Relaxed structures: TiNb15

Biaxial strain was applied to TiNb15 in the (110) plane. Positive strain is tensile. The atoms and the rest of the lattice relaxed, so that the only stress is the imposed one.

TiNb15 (Pm-3m), relaxed in PBEsol:
{"group": "Pm-3m", "cell": {"a": 6.535}, "sites": [["Nb", "1b", 0.5, 0.5, 0.5], ["Nb", "3c", 0, 0.5, 0.5], ["Nb", "3d", 0, 0, 0.5], ["Nb", "8g", 0.2508, 0.2508, 0.2508], ["Ti", "1a", 0, 0, 0]]}

TiNb15 (Pm-3m), relaxed in r2SCAN+D3(BJ)-ATM:
{"group": "Pm-3m", "cell": {"a": 6.577}, "sites": [["Nb", "1b", 0.5, 0.5, 0.5], ["Nb", "3c", 0, 0.5, 0.5], ["Nb", "3d", 0, 0, 0.5], ["Nb", "8g", 0.2511, 0.2511, 0.2511], ["Ti", "1a", 0, 0, 0]]}

TiNb15 (Pm-3m), relaxed in HSE06:
{"group": "Pm-3m", "cell": {"a": 6.575}, "sites": [["Nb", "1b", 0.5, 0.5, 0.5], ["Nb", "3c", 0, 0.5, 0.5], ["Nb", "3d", 0, 0, 0.5], ["Nb", "8g", 0.2516, 0.2516, 0.2516], ["Ti", "1a", 0, 0, 0]]}

TiNb15 (Pm-3m), relaxed in HISS:
{"group": "Pm-3m", "cell": {"a": 6.583}, "sites": [["Nb", "1b", 0.5, 0.5, 0.5], ["Nb", "3c", 0, 0.5, 0.5], ["Nb", "3d", 0, 0, 0.5], ["Nb", "8g", 0.2517, 0.2517, 0.2517], ["Ti", "1a", 0, 0, 0]]}

TiNb15 (Pm-3m), +0.8% biaxial strain in the (110) plane, relaxed in r2SCAN:
{"group": "Cmmm", "cell": {"a": 9.222, "b": 9.406, "c": 6.651}, "sites": [["Nb", "2b", 0, 0.5, 0], ["Nb", "2c", 0, 0.5, 0.5], ["Nb", "2d", 0, 0, 0.5], ["Nb", "4e", 0.25, 0.25, 0], ["Nb", "4f", 0.25, 0.25, 0.5], ["Nb", "8n", 0, 0.2505, 0.2513], ["Nb", "8o", 0.2483, 0.5, 0.2512], ["Ti", "2a", 0, 0, 0]]}

TiNb15 (Pm-3m), +0.8% biaxial strain in the (110) plane, relaxed in PBEsol:
{"group": "Cmmm", "cell": {"a": 9.124, "b": 9.317, "c": 6.588}, "sites": [["Nb", "2b", 0, 0.5, 0], ["Nb", "2c", 0, 0.5, 0.5], ["Nb", "2d", 0, 0, 0.5], ["Nb", "4e", 0.25, 0.25, 0], ["Nb", "4f", 0.25, 0.25, 0.5], ["Nb", "8n", 0, 0.2503, 0.2509], ["Nb", "8o", 0.2486, 0.5, 0.2509], ["Ti", "2a", 0, 0, 0]]}

TiNb15 (Pm-3m), +0.8% biaxial strain in the (110) plane, relaxed in r2SCAN+D3(BJ)-ATM:
{"group": "Cmmm", "cell": {"a": 9.184, "b": 9.376, "c": 6.63}, "sites": [["Nb", "2b", 0, 0.5, 0], ["Nb", "2c", 0, 0.5, 0.5], ["Nb", "2d", 0, 0, 0.5], ["Nb", "4e", 0.25, 0.25, 0], ["Nb", "4f", 0.25, 0.25, 0.5], ["Nb", "8n", 0, 0.2503, 0.2512], ["Nb", "8o", 0.2482, 0.5, 0.251], ["Ti", "2a", 0, 0, 0]]}

TiNb15 (Pm-3m), +0.8% biaxial strain in the (110) plane, relaxed in HSE06:
{"group": "Cmmm", "cell": {"a": 9.188, "b": 9.373, "c": 6.628}, "sites": [["Nb", "2b", 0, 0.5, 0], ["Nb", "2c", 0, 0.5, 0.5], ["Nb", "2d", 0, 0, 0.5], ["Nb", "4e", 0.25, 0.25, 0], ["Nb", "4f", 0.25, 0.25, 0.5], ["Nb", "8n", 0, 0.2505, 0.2518], ["Nb", "8o", 0.2475, 0.5, 0.2515], ["Ti", "2a", 0, 0, 0]]}

TiNb15 (Pm-3m), +0.8% biaxial strain in the (110) plane, relaxed in HISS:
{"group": "Cmmm", "cell": {"a": 9.185, "b": 9.384, "c": 6.636}, "sites": [["Nb", "2b", 0, 0.5, 0], ["Nb", "2c", 0, 0.5, 0.5], ["Nb", "2d", 0, 0, 0.5], ["Nb", "4e", 0.25, 0.25, 0], ["Nb", "4f", 0.25, 0.25, 0.5], ["Nb", "8n", 0, 0.2505, 0.2519], ["Nb", "8o", 0.247, 0.5, 0.2515], ["Ti", "2a", 0, 0, 0]]}

TiNb15 (Pm-3m), +1.6% biaxial strain in the (110) plane, relaxed in r2SCAN:
{"group": "Cmmm", "cell": {"a": 9.09, "b": 9.481, "c": 6.704}, "sites": [["Nb", "2b", 0, 0.5, 0], ["Nb", "2c", 0, 0.5, 0.5], ["Nb", "2d", 0, 0, 0.5], ["Nb", "4e", 0.25, 0.25, 0], ["Nb", "4f", 0.25, 0.25, 0.5], ["Nb", "8n", 0, 0.249, 0.2512], ["Nb", "8o", 0.2469, 0.5, 0.2512], ["Ti", "2a", 0, 0, 0]]}

TiNb15 (Pm-3m), +1.6% biaxial strain in the (110) plane, relaxed in PBEsol:
{"group": "Cmmm", "cell": {"a": 9.014, "b": 9.39, "c": 6.64}, "sites": [["Nb", "2b", 0, 0.5, 0], ["Nb", "2c", 0, 0.5, 0.5], ["Nb", "2d", 0, 0, 0.5], ["Nb", "4e", 0.25, 0.25, 0], ["Nb", "4f", 0.25, 0.25, 0.5], ["Nb", "8n", 0, 0.2492, 0.2509], ["Nb", "8o", 0.2477, 0.5, 0.2509], ["Ti", "2a", 0, 0, 0]]}

TiNb15 (Pm-3m), +1.6% biaxial strain in the (110) plane, relaxed in r2SCAN+D3(BJ)-ATM:
{"group": "Cmmm", "cell": {"a": 9.059, "b": 9.45, "c": 6.682}, "sites": [["Nb", "2b", 0, 0.5, 0], ["Nb", "2c", 0, 0.5, 0.5], ["Nb", "2d", 0, 0, 0.5], ["Nb", "4e", 0.25, 0.25, 0], ["Nb", "4f", 0.25, 0.25, 0.5], ["Nb", "8n", 0, 0.2489, 0.251], ["Nb", "8o", 0.2469, 0.5, 0.251], ["Ti", "2a", 0, 0, 0]]}

TiNb15 (Pm-3m), +1.6% biaxial strain in the (110) plane, relaxed in HSE06:
{"group": "Cmmm", "cell": {"a": 9.007, "b": 9.447, "c": 6.68}, "sites": [["Nb", "2b", 0, 0.5, 0], ["Nb", "2c", 0, 0.5, 0.5], ["Nb", "2d", 0, 0, 0.5], ["Nb", "4e", 0.25, 0.25, 0], ["Nb", "4f", 0.25, 0.25, 0.5], ["Nb", "8n", 0, 0.2471, 0.2514], ["Nb", "8o", 0.244, 0.5, 0.2513], ["Ti", "2a", 0, 0, 0]]}

TiNb15 (Pm-3m), +1.6% biaxial strain in the (110) plane, relaxed in HISS:
{"group": "Cmmm", "cell": {"a": 9.005, "b": 9.459, "c": 6.688}, "sites": [["Nb", "2b", 0, 0.5, 0], ["Nb", "2c", 0, 0.5, 0.5], ["Nb", "2d", 0, 0, 0.5], ["Nb", "4e", 0.25, 0.25, 0], ["Nb", "4f", 0.25, 0.25, 0.5], ["Nb", "8n", 0, 0.2473, 0.2515], ["Nb", "8o", 0.2433, 0.5, 0.2512], ["Ti", "2a", 0, 0, 0]]}

TiNb15 (Pm-3m), +2.4% biaxial strain in the (110) plane, relaxed in r2SCAN:
{"group": "Cmmm", "cell": {"a": 8.973, "b": 9.555, "c": 6.757}, "sites": [["Nb", "2b", 0, 0.5, 0], ["Nb", "2c", 0, 0.5, 0.5], ["Nb", "2d", 0, 0, 0.5], ["Nb", "4e", 0.25, 0.25, 0], ["Nb", "4f", 0.25, 0.25, 0.5], ["Nb", "8n", 0, 0.2477, 0.2509], ["Nb", "8o", 0.2458, 0.5, 0.2513], ["Ti", "2a", 0, 0, 0]]}

TiNb15 (Pm-3m), +2.4% biaxial strain in the (110) plane, relaxed in PBEsol:
{"group": "Cmmm", "cell": {"a": 8.905, "b": 9.464, "c": 6.692}, "sites": [["Nb", "2b", 0, 0.5, 0], ["Nb", "2c", 0, 0.5, 0.5], ["Nb", "2d", 0, 0, 0.5], ["Nb", "4e", 0.25, 0.25, 0], ["Nb", "4f", 0.25, 0.25, 0.5], ["Nb", "8n", 0, 0.2481, 0.2507], ["Nb", "8o", 0.2468, 0.5, 0.2511], ["Ti", "2a", 0, 0, 0]]}

TiNb15 (Pm-3m), +2.4% biaxial strain in the (110) plane, relaxed in r2SCAN+D3(BJ)-ATM:
{"group": "Cmmm", "cell": {"a": 8.937, "b": 9.524, "c": 6.735}, "sites": [["Nb", "2b", 0, 0.5, 0], ["Nb", "2c", 0, 0.5, 0.5], ["Nb", "2d", 0, 0, 0.5], ["Nb", "4e", 0.25, 0.25, 0], ["Nb", "4f", 0.25, 0.25, 0.5], ["Nb", "8n", 0, 0.2475, 0.2508], ["Nb", "8o", 0.2457, 0.5, 0.2511], ["Ti", "2a", 0, 0, 0]]}

TiNb15 (Pm-3m), +2.4% biaxial strain in the (110) plane, relaxed in HSE06:
{"group": "Cmmm", "cell": {"a": 8.91, "b": 9.522, "c": 6.733}, "sites": [["Nb", "2b", 0, 0.5, 0], ["Nb", "2c", 0, 0.5, 0.5], ["Nb", "2d", 0, 0, 0.5], ["Nb", "4e", 0.25, 0.25, 0], ["Nb", "4f", 0.25, 0.25, 0.5], ["Nb", "8n", 0, 0.2467, 0.2512], ["Nb", "8o", 0.244, 0.5, 0.2514], ["Ti", "2a", 0, 0, 0]]}

TiNb15 (Pm-3m), +2.4% biaxial strain in the (110) plane, relaxed in HISS:
{"group": "Cmmm", "cell": {"a": 8.9, "b": 9.533, "c": 6.741}, "sites": [["Nb", "2b", 0, 0.5, 0], ["Nb", "2c", 0, 0.5, 0.5], ["Nb", "2d", 0, 0, 0.5], ["Nb", "4e", 0.25, 0.25, 0], ["Nb", "4f", 0.25, 0.25, 0.5], ["Nb", "8n", 0, 0.2467, 0.2514], ["Nb", "8o", 0.2433, 0.5, 0.2512], ["Ti", "2a", 0, 0, 0]]}

TiNb15 (Pm-3m), +2.4% biaxial strain in the (110) plane, other dimensions held, relaxed in r2SCAN:
{"group": "Cmmm", "cell": {"a": 9.331, "b": 9.555, "c": 6.757}, "sites": [["Nb", "2b", 0, 0.5, 0], ["Nb", "2c", 0, 0.5, 0.5], ["Nb", "2d", 0, 0, 0.5], ["Nb", "4e", 0.25, 0.25, 0], ["Nb", "4f", 0.25, 0.25, 0.5], ["Nb", "8n", 0, 0.2505, 0.2516], ["Nb", "8o", 0.2476, 0.5, 0.2516], ["Ti", "2a", 0, 0, 0]]}

TiNb15 (Pm-3m), +2.4% biaxial strain in the (110) plane, other dimensions held, relaxed in PBEsol:
{"group": "Cmmm", "cell": {"a": 9.243, "b": 9.464, "c": 6.692}, "sites": [["Nb", "2b", 0, 0.5, 0], ["Nb", "2c", 0, 0.5, 0.5], ["Nb", "2d", 0, 0, 0.5], ["Nb", "4e", 0.25, 0.25, 0], ["Nb", "4f", 0.25, 0.25, 0.5], ["Nb", "8n", 0, 0.2505, 0.2513], ["Nb", "8o", 0.2481, 0.5, 0.2513], ["Ti", "2a", 0, 0, 0]]}

TiNb15 (Pm-3m), +2.4% biaxial strain in the (110) plane, other dimensions held, relaxed in r2SCAN+D3(BJ)-ATM:
{"group": "Cmmm", "cell": {"a": 9.301, "b": 9.524, "c": 6.735}, "sites": [["Nb", "2b", 0, 0.5, 0], ["Nb", "2c", 0, 0.5, 0.5], ["Nb", "2d", 0, 0, 0.5], ["Nb", "4e", 0.25, 0.25, 0], ["Nb", "4f", 0.25, 0.25, 0.5], ["Nb", "8n", 0, 0.2504, 0.2515], ["Nb", "8o", 0.2476, 0.5, 0.2514], ["Ti", "2a", 0, 0, 0]]}

TiNb15 (Pm-3m), +2.4% biaxial strain in the (110) plane, other dimensions held, relaxed in HSE06:
{"group": "Cmmm", "cell": {"a": 9.298, "b": 9.522, "c": 6.733}, "sites": [["Nb", "2b", 0, 0.5, 0], ["Nb", "2c", 0, 0.5, 0.5], ["Nb", "2d", 0, 0, 0.5], ["Nb", "4e", 0.25, 0.25, 0], ["Nb", "4f", 0.25, 0.25, 0.5], ["Nb", "8n", 0, 0.2505, 0.2521], ["Nb", "8o", 0.2466, 0.5, 0.2518], ["Ti", "2a", 0, 0, 0]]}

TiNb15 (Pm-3m), +2.4% biaxial strain in the (110) plane, other dimensions held, relaxed in HISS:
{"group": "Cmmm", "cell": {"a": 9.31, "b": 9.533, "c": 6.741}, "sites": [["Nb", "2b", 0, 0.5, 0], ["Nb", "2c", 0, 0.5, 0.5], ["Nb", "2d", 0, 0, 0.5], ["Nb", "4e", 0.25, 0.25, 0], ["Nb", "4f", 0.25, 0.25, 0.5], ["Nb", "8n", 0, 0.2507, 0.2523], ["Nb", "8o", 0.2463, 0.5, 0.252], ["Ti", "2a", 0, 0, 0]]}
